Relaxed structures: Hf2SSe3

Sheets with different numbers of (100) layers were taken from layered Hf2SSe3, stacked as in the bulk. Indices refer to the conventional cell of the ordered crystal (P2/m). On the hexagonal axes of the simpler crystal in which S and Se aren't told apart, (100) is of the type {0001}. Each sheet stands free in vacuum, and its atoms and in-plane lattice relaxed.

A sheet of Hf2SSe3 (P2/m), 1 layer, relaxed in HSE06+D3 (VASP):
12
Lattice="12.8474 0 0 0 3.712 0 0 0 16.2413" pbc="T T F"
Se 4.303 0 6.507
Se 1.016 1.856 6.51
Se 7.541 1.856 6.576
S 10.691 0 6.788
Hf 0 0 8.121
Hf 6.424 0 8.121
Hf 3.182 1.856 8.068
Hf 9.665 1.856 8.173
S 2.156 0 9.453
Se 8.544 0 9.734
Se 5.307 1.856 9.666
Se 11.832 1.856 9.732

A sheet of Hf2SSe3 (P2/m), 1 layer, relaxed in rVV10 (our DFT code):
12
Lattice="13.0209 0 0 0 3.771 0 0 0 16.2413" pbc="T T F"
Se 4.361 0 6.478
Se 1.029 1.885 6.481
Se 7.641 1.885 6.547
S 10.835 0 6.773
Hf 0 0 8.121
Hf 6.51 0 8.121
Hf 3.225 1.885 8.072
Hf 9.796 1.885 8.169
S 2.186 0 9.468
Se 5.38 1.885 9.694
Se 8.66 0 9.763
Se 11.992 1.885 9.761

A sheet of Hf2SSe3 (P2/m), 1 layer, relaxed in r2SCAN+D3(BJ) (our DFT code):
12
Lattice="12.8975 0 0 0 3.7331 0 0 0 16.2413" pbc="T T F"
Se 4.319 0 6.508
Se 1.019 1.867 6.511
Se 7.569 1.867 6.577
S 10.733 0 6.788
Hf 0 0 8.121
Hf 6.449 0 8.121
Hf 3.195 1.867 8.069
Hf 9.703 1.867 8.172
S 2.164 0 9.454
Se 8.578 0 9.733
Se 5.329 1.867 9.664
Se 11.878 1.867 9.731

A sheet of Hf2SSe3 (P2/m), 2 layers, relaxed in HSE06+D3 (VASP):
24
Lattice="12.8354 0 0 0 3.7076 0 0 0 22.3839" pbc="T T F"
Se 4.279 0 6.442
Se 1.012 1.854 6.451
Se 7.523 1.854 6.481
S 10.687 0 6.699
Hf 6.412 0 8.033
Hf 3.172 1.854 8.015
Hf 12.828 0 8.06
Hf 9.648 1.854 8.074
S 2.144 0 9.401
Se 8.534 0 9.637
Se 5.311 1.854 9.586
Se 11.796 1.854 9.656
Se 4.311 0 12.747
Se 1.05 1.854 12.728
Se 7.535 1.854 12.798
S 10.702 0 12.983
Hf 0.018 0 14.324
Hf 3.197 1.854 14.31
Hf 6.434 0 14.351
Hf 9.674 1.854 14.369
S 2.159 0 15.685
Se 8.567 0 15.942
Se 5.323 1.854 15.903
Se 11.834 1.854 15.933

A sheet of Hf2SSe3 (P2/m), 2 layers, relaxed in rVV10 (our DFT code):
24
Lattice="13.0177 0 0 0 3.7694 0 0 0 22.3839" pbc="T T F"
Se 4.331 0 6.488
Se 1.027 1.885 6.501
Se 7.628 1.885 6.508
S 10.846 0 6.746
Hf 6.504 0 8.092
Hf 13.011 0 8.138
Hf 3.216 1.885 8.098
Hf 9.785 1.885 8.122
S 2.174 0 9.503
Se 8.659 0 9.722
Se 5.397 1.885 9.68
Se 11.953 1.885 9.757
Se 1.075 1.885 12.627
Se 4.369 0 12.662
Se 7.632 1.885 12.704
S 10.854 0 12.881
Hf 0.018 0 14.245
Hf 6.524 0 14.292
Hf 3.243 1.885 14.262
Hf 9.812 1.885 14.286
S 2.182 0 15.638
Se 8.697 0 15.896
Se 5.401 1.885 15.876
Se 12.001 1.885 15.883

A sheet of Hf2SSe3 (P2/m), 2 layers, relaxed in r2SCAN+D3(BJ) (our DFT code):
24
Lattice="12.8863 0 0 0 3.7292 0 0 0 22.3839" pbc="T T F"
Se 4.29 0 6.508
Se 1.017 1.865 6.519
Se 7.551 1.865 6.535
S 10.734 0 6.755
Hf 6.439 0 8.088
Hf 12.879 0 8.126
Hf 3.185 1.865 8.084
Hf 9.687 1.865 8.124
S 2.152 0 9.473
Se 5.339 1.865 9.643
Se 8.571 0 9.689
Se 11.836 1.865 9.717
Se 4.325 0 12.695
Se 1.061 1.865 12.667
Se 7.558 1.865 12.74
S 10.745 0 12.911
Hf 0.017 0 14.258
Hf 6.458 0 14.296
Hf 3.21 1.865 14.26
Hf 9.712 1.865 14.3
S 2.162 0 15.629
Se 5.346 1.865 15.849
Se 8.607 0 15.876
Se 11.879 1.865 15.865
